Computed properties of Hf4ZrTa5Si6 (P3)

The starting structure is that of Ta5Si3 (P6_3/mcm), with 1/10 of the Ta replaced by Zr and 2/5 of the Ta replaced by Hf in one ordered arrangement.

Structure relaxed by PBEsol in the program GPAW. Relaxed separately: the machine-learned potential PET-OMat-S.

Computing times, on virtual CPUs of a shared server
Method | k-points | One run
PBEsol (GPAW) | 5×5×6 | 3.4 min on 6 CPUs
PET-OMat-S | n/a | under 1 s on 1 CPU
One run is the wall time to compute the 16-atom cell from scratch, at fixed geometry with those k-points, plus any analysis of its bands, orbitals and charges, which differs between methods.

The density of states is a broadened average over interpolated bands, and can be 20% or more from the value at the Fermi level itself. The k-mesh alone can make changes of about 3% in the density of states, so its trend here is hardly resolved.

data_Hf4ZrTa5Si6
_symmetry_space_group_name_H-M 'P3'
_symmetry_Int_Tables_number 143
_cell_length_a 7.674
_cell_length_b 7.674
_cell_length_c 5.32
_cell_angle_alpha 90
_cell_angle_beta 90
_cell_angle_gamma 120
loop_
_atom_site_label
_atom_site_fract_x
_atom_site_fract_y
_atom_site_fract_z
Si1 0.2787 0.3328 0.2609
Si2 0.0626 0.3327 0.7355
Zr1 0.3333 0.6667 0.0004
Hf1 0.6665 0.0902 0.7504
Hf2 0 0 0.9998
Ta1 0.4054 0.0722 0.2536
Ta2 0 0 0.4991
Ta3 0.3333 0.6667 0.4998

At 0 K, PET-OMat-S finds no imaginary vibration in a supercell of 32 atoms.

Formation energy (eV/atom): PBEsol gives −0.657, PET-OMat-S gives −0.613
Volume per atom (Å³): PBEsol gives 16.96, PET-OMat-S gives 17.39
Bulk modulus (GPa): PET-OMat-S gives 156
Density of states within 0.4 eV of E_F (states/eV per atom): PBEsol gives 0.68

It has no band gap in PBEsol, and the states at the Fermi level are mainly Ta d and Hf d.